Relaxed structures: Au2MgSiS3Se

In Au2MgSiS3Se, a fraction x of the Si atoms was replaced by Ge. Every composition used one cell of 16 atoms with 2 of these sites, and the atoms and the lattice relaxed.

Au2MgSiS3Se (Cm), relaxed in HSE06 (VASP):
{"group": "Cm", "cell": {"a": 7.951, "b": 7.857, "c": 6.953, "beta": 124.09}, "sites": [["Au", "4b", 0.4321, 0.2983, 0.9853], ["Mg", "2a", 0.0355, 0, 0.4743], ["S", "2a", 0.3529, 0.5, 0.6885], ["S", "4b", 0.3908, 0.2216, 0.2808], ["Se", "2a", 0.4256, 0, 0.741], ["Si", "2a", 0.0236, 0.5, 0.4918]]}

Au2MgSiS3Se (Cm), relaxed in SG4 (VASP):
{"group": "Cm", "cell": {"a": 7.973, "b": 8.002, "c": 6.589, "beta": 126.91}, "sites": [["Au", "4b", 0.45, 0.303, 0.9986], ["Mg", "2a", 0.0937, 0.5, 0.5662], ["S", "2a", 0.1783, 0, 0.3216], ["S", "4b", 0.0996, 0.2167, 0.731], ["Se", "2a", 0.1637, 0.5, 0.2288], ["Si", "2a", 0.0209, 0, 0.4964]]}

Au4Mg2SiGeS6Se2 (Cm), relaxed in PBEsol (VASP) (doubtful: it relaxed to a cell whose proportions differ from the given one's by over 8%):
{"group": "Cm", "cell": {"a": 10.748, "b": 8.011, "c": 8.026, "beta": 90.2}, "sites": [["Au", "4b", 0.0016, 0.3021, 0.452], ["Au", "4b", 0.0028, 0.1963, 0.9581], ["Ge", "2a", 0.2512, 0.5, 0.7732], ["Mg", "2a", 0.2198, 0.5, 0.3068], ["Mg", "2a", 0.2213, 0, 0.803], ["S", "2a", 0.341, 0, 0.5106], ["S", "2a", 0.3445, 0.5, 0.0262], ["S", "4b", 0.1272, 0.2756, 0.7346], ["S", "4b", 0.1343, 0.2179, 0.2361], ["Se", "2a", 0.3811, 0, 0.0471], ["Se", "2a", 0.3868, 0.5, 0.5413], ["Si", "2a", 0.2501, 0, 0.2695]]}

Au4Mg2SiGeS6Se2 (Cm), relaxed in r2SCAN (VASP):
{"group": "Cm", "cell": {"a": 11.489, "b": 7.923, "c": 7.984, "beta": 90.57}, "sites": [["Au", "4b", 0.4941, 0.196, 0.5648], ["Au", "4b", 0.4949, 0.3048, 0.058], ["Ge", "2a", 0.2477, 0.5, 0.2212], ["Mg", "2a", 0.233, 0.5, 0.696], ["Mg", "2a", 0.2339, 0, 0.2004], ["S", "2a", 0.3441, 0, 0.4904], ["S", "2a", 0.3479, 0.5, 0.9757], ["S", "4b", 0.1345, 0.2721, 0.2542], ["S", "4b", 0.1405, 0.2212, 0.7512], ["Se", "2a", 0.37, 0, 0.9459], ["Se", "2a", 0.377, 0.5, 0.4513], ["Si", "2a", 0.2463, 0, 0.7235]]}

Au4Mg2SiGeS6Se2 (Cm), relaxed in SG4 (VASP) (doubtful: it relaxed to a cell whose proportions differ from the given one's by over 8%):
{"group": "Cm", "cell": {"a": 10.647, "b": 8.018, "c": 8.016, "beta": 90.25}, "sites": [["Au", "4b", 0.0007, 0.3032, 0.4485], ["Au", "4b", 0.0023, 0.1952, 0.9555], ["Ge", "2a", 0.2522, 0.5, 0.7741], ["Mg", "2a", 0.2176, 0.5, 0.3108], ["Mg", "2a", 0.2183, 0, 0.8084], ["S", "2a", 0.3399, 0, 0.5132], ["S", "2a", 0.3436, 0.5, 0.0285], ["S", "4b", 0.128, 0.2762, 0.7328], ["S", "4b", 0.1354, 0.2174, 0.2347], ["Se", "2a", 0.3833, 0, 0.0483], ["Se", "2a", 0.3889, 0.5, 0.5422], ["Si", "2a", 0.2513, 0, 0.2707]]}

Au2MgGeS3Se (Cm), relaxed in HSE06 (VASP):
{"group": "Cm", "cell": {"a": 8.032, "b": 7.919, "c": 7.043, "beta": 124.16}, "sites": [["Au", "4b", 0.4358, 0.2998, 0.9868], ["Ge", "2a", 0.0226, 0.5, 0.4917], ["Mg", "2a", 0.0348, 0, 0.4762], ["S", "2a", 0.3641, 0.5, 0.6966], ["S", "4b", 0.3845, 0.2294, 0.2716], ["Se", "2a", 0.4216, 0, 0.7466]]}

Au2MgGeS3Se (Cm), relaxed in PBEsol (VASP):
{"group": "Cm", "cell": {"a": 8.067, "b": 8.021, "c": 6.751, "beta": 126.43}, "sites": [["Au", "4b", 0.454, 0.3031, 0.9947], ["Ge", "2a", 0.0205, 0, 0.4992], ["Mg", "2a", 0.0799, 0.5, 0.5546], ["S", "2a", 0.1762, 0, 0.3092], ["S", "4b", 0.1076, 0.2254, 0.7445], ["Se", "2a", 0.156, 0.5, 0.2306]]}

Au2MgGeS3Se (Cm), relaxed in r2SCAN (VASP):
{"group": "Cm", "cell": {"a": 8.026, "b": 7.943, "c": 7.015, "beta": 124.38}, "sites": [["Au", "4b", 0.434, 0.3048, 0.9888], ["Ge", "2a", 0.0241, 0.5, 0.4936], ["Mg", "2a", 0.0358, 0, 0.4699], ["S", "2a", 0.3689, 0.5, 0.6965], ["S", "4b", 0.3817, 0.229, 0.2702], ["Se", "2a", 0.4234, 0, 0.7498]]}

Au2MgGeS3Se (Cm), relaxed in SG4 (VASP):
{"group": "Cm", "cell": {"a": 8.058, "b": 8.033, "c": 6.707, "beta": 126.69}, "sites": [["Au", "4b", 0.4514, 0.3047, 0.9956], ["Ge", "2a", 0.0204, 0, 0.4967], ["Mg", "2a", 0.0885, 0.5, 0.5611], ["S", "2a", 0.18, 0, 0.3116], ["S", "4b", 0.1048, 0.2246, 0.7426], ["Se", "2a", 0.1546, 0.5, 0.2264]]}
